Relaxed structures: CdCO3

Biaxial strain was applied to CdCO3 in the (10-10) plane. Positive strain is tensile. The atoms and the rest of the lattice relaxed, so that the only stress is the imposed one.

CdCO3 (R-3c), -1.5% biaxial strain in the (10-10) plane, relaxed in r2SCAN (VASP):
{"group": "C2/c", "cell": {"a": 8.73, "b": 4.889, "c": 6.054, "beta": 117.95}, "sites": [["C", "4e", 0, 0.2527, 0.75], ["Cd", "4d", 0.25, 0.25, 0.5], ["O", "4e", 0, 0.4835, 0.25], ["O", "8f", 0.1284, 0.1218, 0.7505]]}

CdCO3 (R-3c), -1.5% biaxial strain in the (10-10) plane, relaxed in PBE (VASP):
{"group": "C2/c", "cell": {"a": 8.809, "b": 4.938, "c": 6.174, "beta": 117.81}, "sites": [["C", "4e", 0, 0.2519, 0.75], ["Cd", "4d", 0.25, 0.25, 0.5], ["O", "4e", 0, 0.4851, 0.25], ["O", "8f", 0.1282, 0.1215, 0.7507]]}

CdCO3 (R-3c), -0.75% biaxial strain in the (10-10) plane, relaxed in r2SCAN (VASP):
{"group": "C2/c", "cell": {"a": 8.662, "b": 4.927, "c": 6.097, "beta": 117.89}, "sites": [["C", "4e", 0, 0.2512, 0.75], ["Cd", "4d", 0.25, 0.25, 0.5], ["O", "4e", 0, 0.4868, 0.25], ["O", "8f", 0.1293, 0.1208, 0.7503]]}

CdCO3 (R-3c), -0.75% biaxial strain in the (10-10) plane, relaxed in PBE (VASP):
{"group": "C2/c", "cell": {"a": 8.745, "b": 4.975, "c": 6.215, "beta": 117.69}, "sites": [["C", "4e", 0, 0.2509, 0.75], ["Cd", "4d", 0.25, 0.25, 0.5], ["O", "4e", 0, 0.488, 0.25], ["O", "8f", 0.1289, 0.1209, 0.7504]]}

CdCO3 (R-3c), +0.75% biaxial strain in the (10-10) plane, relaxed in r2SCAN (VASP):
{"group": "C2/c", "cell": {"a": 8.531, "b": 5.001, "c": 6.182, "beta": 117.76}, "sites": [["C", "4e", 0, 0.2511, 0.75], ["Cd", "4d", 0.25, 0.25, 0.5], ["O", "4e", 0, 0.0071, 0.25], ["O", "8f", 0.1309, 0.3808, 0.7497]]}

CdCO3 (R-3c), +0.75% biaxial strain in the (10-10) plane, relaxed in PBE (VASP):
{"group": "C2/c", "cell": {"a": 8.622, "b": 5.051, "c": 6.294, "beta": 117.43}, "sites": [["C", "4e", 0, 0.2508, 0.75], ["Cd", "4d", 0.25, 0.25, 0.5], ["O", "4e", 0, 0.0066, 0.25], ["O", "8f", 0.1303, 0.38, 0.7496]]}

CdCO3 (R-3c), +1.5% biaxial strain in the (10-10) plane, relaxed in r2SCAN (VASP):
{"group": "C2/c", "cell": {"a": 8.468, "b": 5.038, "c": 6.223, "beta": 117.69}, "sites": [["C", "4e", 0, 0.2521, 0.75], ["Cd", "4d", 0.25, 0.25, 0.5], ["O", "4e", 0, 0.0044, 0.25], ["O", "8f", 0.1317, 0.3813, 0.7494]]}

CdCO3 (R-3c), +1.5% biaxial strain in the (10-10) plane, relaxed in PBE (VASP):
{"group": "C2/c", "cell": {"a": 8.563, "b": 5.088, "c": 6.332, "beta": 117.28}, "sites": [["C", "4e", 0, 0.2513, 0.75], ["Cd", "4d", 0.25, 0.25, 0.5], ["O", "4e", 0, 0.0042, 0.25], ["O", "8f", 0.1309, 0.3802, 0.749]]}

CdCO3 (R-3c), +1.5% biaxial strain in the (10-10) plane, other dimensions held, relaxed in r2SCAN (VASP):
{"group": "C2/c", "cell": {"a": 8.597, "b": 5.038, "c": 6.211, "beta": 117.48}, "sites": [["C", "4e", 0, 0.2493, 0.75], ["Cd", "4d", 0.25, 0.25, 0.5], ["O", "4e", 0, 0.494, 0.25], ["O", "8f", 0.1301, 0.1203, 0.7498]]}

CdCO3 (R-3c), +1.5% biaxial strain in the (10-10) plane, other dimensions held, relaxed in PBE (VASP):
{"group": "C2/c", "cell": {"a": 8.683, "b": 5.088, "c": 6.328, "beta": 117.22}, "sites": [["C", "4e", 0, 0.2496, 0.75], ["Cd", "4d", 0.25, 0.25, 0.5], ["O", "4e", 0, 0.4946, 0.25], ["O", "8f", 0.1295, 0.121, 0.7494]]}
